Computed properties of HfTa2AlC3 (R3m)

This crystal was derived from HfTa2VC3 (R3m; itself made from Ta4C3 by substitution) by replacing V by Nb, then replacing Nb by Al.

How was it computed?
The geometry is from r2SCAN (VASP, 520 eV cutoff) under symmetry constraints. Values from PBEsol (VASP) and the machine-learned potential PET-OMat-S follow a separate relaxation.

Computing times, on virtual CPUs of a shared Intel Xeon server
Method | k-points | One run
r2SCAN (VASP) | 14×14×14 | 2.1 min on 8 CPUs
PBEsol (VASP) | 14×14×14 | 80 s on 4 CPUs
PET-OMat-S | n/a | under 1 s on 1 CPU
One run is the wall time to compute the 7-atom cell from scratch, at fixed geometry with those k-points, plus any analysis of its bands, orbitals and charges, which differs between methods.

The formation energy's elemental references include diamond-cubic C. The density of states is a broadened average over interpolated bands, and can be 20% or more from the value at the Fermi level itself.

Where are the atoms?
The crystal is trigonal (R3m). Its primitive cell in extended XYZ format, in Å:
7
Lattice="-1.5728 -2.7242 0 -3.1457 0 0 1.5728 0.9081 -10.1635" pbc="T T T"
C -1.573 -0.908 -5.039
C 0 0 -0.17
C -3.146 -1.816 -7.62
Al -1.573 -0.908 -1.127
Hf -3.146 -1.816 -3.755
Ta -1.573 -0.908 -8.935
Ta 0 0 -6.335

What is known of its stability?
At 0 K, PET-OMat-S finds no imaginary vibration in a supercell of 28 atoms.

What does the calculation predict?
Property | r2SCAN | PBEsol | PET-OMat-S
Formation energy (eV/atom) | −0.558 | −0.503 | −0.517
Volume per atom (Å³) | 12.44 | 12.25 | 12.50
Bulk modulus (GPa) | n/a | n/a | 198
Density of states at E_F (states/eV per atom) | 0.51 | 0.52 | n/a

It has no band gap in r2SCAN, and the states at the Fermi level are mainly Ta d and Hf d.